Crystal record: Hg5SeTe4 (R3m)

This crystal was modelled from Cd5SeTe4 (R3m; itself made from Cd5STe4 by substitution) by replacing Cd by Hg.

VASP relaxed the cell in PBEsol, with PBE PAW potentials (Se, Te, Hg), a 450 eV cutoff, Gaussian smearing of 0.02 eV. A copy was also relaxed with the machine-learned potential MACE-MPA-0.

Computing times, on virtual CPUs of a shared server
Method | k-points | One run
PBEsol (VASP) | 6×6×6 | 2.8 min on 2 CPUs
r2SCAN+rVV10 (VASP) | 6×6×6 | 33 min on 4 CPUs
MACE-MPA-0 | n/a | under 1 s on 1 CPU
One run is the wall time to compute the 10-atom cell from scratch, at fixed geometry with those k-points, plus any analysis of its bands, orbitals and charges, which differs between methods.

The crystal is trigonal (R3m). Its primitive cell in fractional coordinates:
a, b, c = 4.561, 4.561, 18.766 Å; α, β, γ = 96.98°, 90°, 60°
Se 0.0504 0.8991 0.8487
Hg 0.0027 0.9947 0.992
Hg 0.3971 0.2059 0.8088
Hg 0.7987 0.4026 0.6039
Hg 0.2001 0.5998 0.3997
Hg 0.6015 0.7969 0.1954
Te 0.4479 0.1043 0.6564
Te 0.8492 0.3016 0.4525
Te 0.2505 0.4989 0.2484
Te 0.6519 0.6962 0.0443

Formation energy (eV/atom): PBEsol gives −0.146, MACE-MPA-0 gives −0.190
Volume per atom (Å³): PBEsol gives 33.47, MACE-MPA-0 gives 35.88
Bulk modulus (GPa): MACE-MPA-0 gives 38

It has no band gap in PBEsol.

At 0 K, MACE-MPA-0 finds no imaginary vibration in a supercell of 40 atoms.